Relaxed structures: Rb2InScS4

In Rb2InScS4, every Rb atom was replaced by Na, K or Cs. Each began in the structure of Rb2InScS4, and the atoms and the lattice relaxed within its symmetry.

Rb2InScS4 (P-3m1), relaxed in LDA (GPAW):
{"group": "P-3m1", "cell": {"a": 3.805, "c": 14.799}, "sites": [["In", "1a", 0, 0, 0], ["Rb", "2d", "1/3", "2/3", 0.2523], ["S", "2d", "1/3", "2/3", 0.5917], ["S", "2d", "1/3", "2/3", 0.904], ["Sc", "1b", 0, 0, 0.5]]}

Rb2InScS4 (P-3m1), relaxed in LAK (VASP):
{"group": "P-3m1", "cell": {"a": 3.921, "c": 15.243}, "sites": [["In", "1a", 0, 0, 0], ["Rb", "2d", "1/3", "2/3", 0.2519], ["S", "2d", "1/3", "2/3", 0.5909], ["S", "2d", "1/3", "2/3", 0.9055], ["Sc", "1b", 0, 0, 0.5]]}

Rb2InScS4 (P-3m1), relaxed in r2SCAN-L (VASP):
{"group": "P-3m1", "cell": {"a": 3.879, "c": 15.097}, "sites": [["In", "1a", 0, 0, 0], ["Rb", "2d", "1/3", "2/3", 0.2522], ["S", "2d", "1/3", "2/3", 0.591], ["S", "2d", "1/3", "2/3", 0.9049], ["Sc", "1b", 0, 0, 0.5]]}

Rb2InScS4 (P-3m1), relaxed in r2SCAN0 (our DFT code):
{"group": "P-3m1", "cell": {"a": 3.867, "c": 15.156}, "sites": [["In", "1a", 0, 0, 0], ["Rb", "2d", "1/3", "2/3", 0.2513], ["S", "2d", "1/3", "2/3", 0.591], ["S", "2d", "1/3", "2/3", 0.9066], ["Sc", "1b", 0, 0, 0.5]]}

Rb2InScS4 (P-3m1), relaxed in HSE06 (our DFT code):
{"group": "P-3m1", "cell": {"a": 3.884, "c": 15.174}, "sites": [["In", "1a", 0, 0, 0], ["Rb", "2d", "1/3", "2/3", 0.2516], ["S", "2d", "1/3", "2/3", 0.5905], ["S", "2d", "1/3", "2/3", 0.9065], ["Sc", "1b", 0, 0, 0.5]]}

Rb2InScS4 (P-3m1), relaxed in vdW-DF-cx (SIESTA):
{"group": "P-3m1", "cell": {"a": 3.872, "c": 15.04}, "sites": [["In", "1a", 0, 0, 0], ["Rb", "2d", "1/3", "2/3", 0.2524], ["S", "2d", "1/3", "2/3", 0.5912], ["S", "2d", "1/3", "2/3", 0.9037], ["Sc", "1b", 0, 0, 0.5]]}

Na2InScS4 (P-3m1), relaxed in PBEsol (our DFT code):
{"group": "P-3m1", "cell": {"a": 3.749, "c": 13.412}, "sites": [["In", "1a", 0, 0, 0], ["Na", "2d", "1/3", "2/3", 0.2537], ["S", "2d", "1/3", "2/3", 0.605], ["S", "2d", "1/3", "2/3", 0.8898], ["Sc", "1b", 0, 0, 0.5]]}

Na2InScS4 (P-3m1), relaxed in LAK (VASP):
{"group": "P-3m1", "cell": {"a": 3.807, "c": 13.455}, "sites": [["In", "1a", 0, 0, 0], ["Na", "2d", "1/3", "2/3", 0.2525], ["S", "2d", "1/3", "2/3", 0.6062], ["S", "2d", "1/3", "2/3", 0.8894], ["Sc", "1b", 0, 0, 0.5]]}

Na2InScS4 (P-3m1), relaxed in r2SCAN-L (VASP):
{"group": "P-3m1", "cell": {"a": 3.773, "c": 13.373}, "sites": [["In", "1a", 0, 0, 0], ["Na", "2d", "1/3", "2/3", 0.2535], ["S", "2d", "1/3", "2/3", 0.6058], ["S", "2d", "1/3", "2/3", 0.8891], ["Sc", "1b", 0, 0, 0.5]]}

Na2InScS4 (P-3m1), relaxed in r2SCAN0 (our DFT code):
{"group": "P-3m1", "cell": {"a": 3.763, "c": 13.44}, "sites": [["In", "1a", 0, 0, 0], ["Na", "2d", "1/3", "2/3", 0.2524], ["S", "2d", "1/3", "2/3", 0.6056], ["S", "2d", "1/3", "2/3", 0.8912], ["Sc", "1b", 0, 0, 0.5]]}

Na2InScS4 (P-3m1), relaxed in HSE06 (our DFT code):
{"group": "P-3m1", "cell": {"a": 3.774, "c": 13.496}, "sites": [["In", "1a", 0, 0, 0], ["Na", "2d", "1/3", "2/3", 0.2528], ["S", "2d", "1/3", "2/3", 0.6049], ["S", "2d", "1/3", "2/3", 0.8912], ["Sc", "1b", 0, 0, 0.5]]}

Na2InScS4 (P-3m1), relaxed in vdW-DF-cx (SIESTA):
{"group": "P-3m1", "cell": {"a": 3.773, "c": 13.515}, "sites": [["In", "1a", 0, 0, 0], ["Na", "2d", "1/3", "2/3", 0.2539], ["S", "2d", "1/3", "2/3", 0.6044], ["S", "2d", "1/3", "2/3", 0.8891], ["Sc", "1b", 0, 0, 0.5]]}

K2InScS4 (P-3m1), relaxed in PBEsol (our DFT code):
{"group": "P-3m1", "cell": {"a": 3.824, "c": 14.452}, "sites": [["In", "1a", 0, 0, 0], ["K", "2d", "1/3", "2/3", 0.2526], ["S", "2d", "1/3", "2/3", 0.5953], ["S", "2d", "1/3", "2/3", 0.9002], ["Sc", "1b", 0, 0, 0.5]]}

K2InScS4 (P-3m1), relaxed in LAK (VASP):
{"group": "P-3m1", "cell": {"a": 3.89, "c": 14.603}, "sites": [["In", "1a", 0, 0, 0], ["K", "2d", "1/3", "2/3", 0.252], ["S", "2d", "1/3", "2/3", 0.5956], ["S", "2d", "1/3", "2/3", 0.9005], ["Sc", "1b", 0, 0, 0.5]]}

K2InScS4 (P-3m1), relaxed in r2SCAN-L (VASP):
{"group": "P-3m1", "cell": {"a": 3.851, "c": 14.528}, "sites": [["In", "1a", 0, 0, 0], ["K", "2d", "1/3", "2/3", 0.2523], ["S", "2d", "1/3", "2/3", 0.5953], ["S", "2d", "1/3", "2/3", 0.9004], ["Sc", "1b", 0, 0, 0.5]]}

K2InScS4 (P-3m1), relaxed in r2SCAN0 (our DFT code):
{"group": "P-3m1", "cell": {"a": 3.84, "c": 14.564}, "sites": [["In", "1a", 0, 0, 0], ["K", "2d", "1/3", "2/3", 0.2515], ["S", "2d", "1/3", "2/3", 0.5954], ["S", "2d", "1/3", "2/3", 0.902], ["Sc", "1b", 0, 0, 0.5]]}

K2InScS4 (P-3m1), relaxed in HSE06 (our DFT code):
{"group": "P-3m1", "cell": {"a": 3.854, "c": 14.61}, "sites": [["In", "1a", 0, 0, 0], ["K", "2d", "1/3", "2/3", 0.2519], ["S", "2d", "1/3", "2/3", 0.5948], ["S", "2d", "1/3", "2/3", 0.902], ["Sc", "1b", 0, 0, 0.5]]}

K2InScS4 (P-3m1), relaxed in vdW-DF-cx (SIESTA):
{"group": "P-3m1", "cell": {"a": 3.843, "c": 14.508}, "sites": [["In", "1a", 0, 0, 0], ["K", "2d", "1/3", "2/3", 0.2529], ["S", "2d", "1/3", "2/3", 0.5953], ["S", "2d", "1/3", "2/3", 0.8991], ["Sc", "1b", 0, 0, 0.5]]}

Cs2InScS4 (P-3m1), relaxed in PBEsol (our DFT code):
{"group": "P-3m1", "cell": {"a": 3.878, "c": 15.653}, "sites": [["Cs", "2d", "1/3", "2/3", 0.252], ["In", "1a", 0, 0, 0], ["S", "2d", "1/3", "2/3", 0.5866], ["S", "2d", "1/3", "2/3", 0.9094], ["Sc", "1b", 0, 0, 0.5]]}

Cs2InScS4 (P-3m1), relaxed in LDA (GPAW):
{"group": "P-3m1", "cell": {"a": 3.83, "c": 15.503}, "sites": [["Cs", "2d", "1/3", "2/3", 0.252], ["In", "1a", 0, 0, 0], ["S", "2d", "1/3", "2/3", 0.5869], ["S", "2d", "1/3", "2/3", 0.9091], ["Sc", "1b", 0, 0, 0.5]]}

Cs2InScS4 (P-3m1), relaxed in LAK (VASP):
{"group": "P-3m1", "cell": {"a": 3.956, "c": 16.06}, "sites": [["Cs", "2d", "1/3", "2/3", 0.2517], ["In", "1a", 0, 0, 0], ["S", "2d", "1/3", "2/3", 0.5854], ["S", "2d", "1/3", "2/3", 0.9112], ["Sc", "1b", 0, 0, 0.5]]}

Cs2InScS4 (P-3m1), relaxed in r2SCAN-L (VASP):
{"group": "P-3m1", "cell": {"a": 3.913, "c": 15.844}, "sites": [["Cs", "2d", "1/3", "2/3", 0.2519], ["In", "1a", 0, 0, 0], ["S", "2d", "1/3", "2/3", 0.5859], ["S", "2d", "1/3", "2/3", 0.9103], ["Sc", "1b", 0, 0, 0.5]]}

Cs2InScS4 (P-3m1), relaxed in r2SCAN0 (our DFT code):
{"group": "P-3m1", "cell": {"a": 3.898, "c": 15.883}, "sites": [["Cs", "2d", "1/3", "2/3", 0.2511], ["In", "1a", 0, 0, 0], ["S", "2d", "1/3", "2/3", 0.5861], ["S", "2d", "1/3", "2/3", 0.9117], ["Sc", "1b", 0, 0, 0.5]]}

Cs2InScS4 (P-3m1), relaxed in HSE06 (our DFT code):
{"group": "P-3m1", "cell": {"a": 3.916, "c": 15.855}, "sites": [["Cs", "2d", "1/3", "2/3", 0.2514], ["In", "1a", 0, 0, 0], ["S", "2d", "1/3", "2/3", 0.5858], ["S", "2d", "1/3", "2/3", 0.9113], ["Sc", "1b", 0, 0, 0.5]]}

Cs2InScS4 (P-3m1), relaxed in vdW-DF-cx (SIESTA):
{"group": "P-3m1", "cell": {"a": 3.896, "c": 15.652}, "sites": [["Cs", "2d", "1/3", "2/3", 0.2521], ["In", "1a", 0, 0, 0], ["S", "2d", "1/3", "2/3", 0.5869], ["S", "2d", "1/3", "2/3", 0.9082], ["Sc", "1b", 0, 0, 0.5]]}

Cs2InScS4 (P-3m1), held on the lattice of Rb2InScS4, relaxed in r2SCAN (our DFT code):
{"group": "P-3m1", "cell": {"a": 3.885, "c": 15.198}, "sites": [["Cs", "2d", "1/3", "2/3", 0.2513], ["In", "1a", 0, 0, 0], ["S", "2d", "1/3", "2/3", 0.5877], ["S", "2d", "1/3", "2/3", 0.909], ["Sc", "1b", 0, 0, 0.5]]}

Cs2InScS4 (P-3m1), held on the lattice of Rb2InScS4, relaxed in PBEsol (our DFT code):
{"group": "P-3m1", "cell": {"a": 3.852, "c": 14.997}, "sites": [["Cs", "2d", "1/3", "2/3", 0.2516], ["In", "1a", 0, 0, 0], ["S", "2d", "1/3", "2/3", 0.5883], ["S", "2d", "1/3", "2/3", 0.9076], ["Sc", "1b", 0, 0, 0.5]]}

Cs2InScS4 (P-3m1), held on the lattice of Rb2InScS4, relaxed in LAK (VASP):
{"group": "P-3m1", "cell": {"a": 3.921, "c": 15.243}, "sites": [["Cs", "2d", "1/3", "2/3", 0.2514], ["In", "1a", 0, 0, 0], ["S", "2d", "1/3", "2/3", 0.5874], ["S", "2d", "1/3", "2/3", 0.9092], ["Sc", "1b", 0, 0, 0.5]]}

Cs2InScS4 (P-3m1), held on the lattice of Rb2InScS4, relaxed in r2SCAN-L (VASP):
{"group": "P-3m1", "cell": {"a": 3.879, "c": 15.098}, "sites": [["Cs", "2d", "1/3", "2/3", 0.2516], ["In", "1a", 0, 0, 0], ["S", "2d", "1/3", "2/3", 0.5878], ["S", "2d", "1/3", "2/3", 0.9083], ["Sc", "1b", 0, 0, 0.5]]}

Cs2InScS4 (P-3m1), held on the lattice of Rb2InScS4, relaxed in r2SCAN0 (our DFT code):
{"group": "P-3m1", "cell": {"a": 3.867, "c": 15.158}, "sites": [["Cs", "2d", "1/3", "2/3", 0.2509], ["In", "1a", 0, 0, 0], ["S", "2d", "1/3", "2/3", 0.5879], ["S", "2d", "1/3", "2/3", 0.9096], ["Sc", "1b", 0, 0, 0.5]]}

Cs2InScS4 (P-3m1), held on the lattice of Rb2InScS4, relaxed in HSE06 (our DFT code):
{"group": "P-3m1", "cell": {"a": 3.884, "c": 15.174}, "sites": [["Cs", "2d", "1/3", "2/3", 0.2511], ["In", "1a", 0, 0, 0], ["S", "2d", "1/3", "2/3", 0.5877], ["S", "2d", "1/3", "2/3", 0.9093], ["Sc", "1b", 0, 0, 0.5]]}

Cs2InScS4 (P-3m1), held on the lattice of Rb2InScS4, relaxed in vdW-DF-cx (SIESTA):
{"group": "P-3m1", "cell": {"a": 3.872, "c": 15.041}, "sites": [["Cs", "2d", "1/3", "2/3", 0.2518], ["In", "1a", 0, 0, 0], ["S", "2d", "1/3", "2/3", 0.5884], ["S", "2d", "1/3", "2/3", 0.9066], ["Sc", "1b", 0, 0, 0.5]]}
